Crystal record: Cu2Sc2Se3Te (C2)

Cu2Sc2Se3Te was derived from Cu2In2Se3Te (C2; itself made from CuInSe2 by substitution) by replacing In by Sc.

Method
GPAW relaxed the cell in PBE, with GPAW's PBE PAW data sets, plane waves to 550 eV, Gaussian smearing of 0.1 eV. A copy was also relaxed with the machine-learned potential MACE-MPA-0.

Computing times, on virtual CPUs of a shared server
Method | k-points | One run
PBE (GPAW) | 7×7×7 | 5.9 min on 8 CPUs
MACE-MPA-0 | n/a | under 1 s on 1 CPU
One run is the wall time to compute the 8-atom cell from scratch, at fixed geometry with those k-points, plus any analysis of its bands, orbitals and charges, which differs between methods.

Spin-orbit coupling is left out of the properties listed below, though the crystal holds Te.

Structure
Monoclinic, C2 (No. 5), with a = 13.264 Å, b = 5.975 Å, c = 5.790 Å, β = 114.6°
Cu 4c (0.3699, 0.386, 0.116)
Se 4c (0.2495, 0.635, 0.230), 2a (0, 0.104, 0)
Sc 4c (0.1327, 0.356, 0.361)
Te 2b (0, 0.642, 1/2)

Sc has 3 Se at 2.58 to 2.59 and 1 Te at 2.80 Å; Cu has 3 Se at 2.46 to 2.48 and 1 Te at 2.62 Å.

Properties
Method | Band gap (eV) | Formation energy (eV/atom) | Volume per atom (Å³) | Harmonic-mean electron mass (m_e)
PBE | 1.07 | −0.891 | 26.08 | 1.095
MACE-MPA-0 | n/a | −0.870 | 25.88 | n/a

In PBE the gap is indirect; the conduction edge is mainly Sc d. Local-orbital LDA in the program CP2K disagrees on the volume per atom, giving 23.94 Å³.

Stability
At 0 K, MACE-MPA-0 finds a vibration that is very soft or unstable.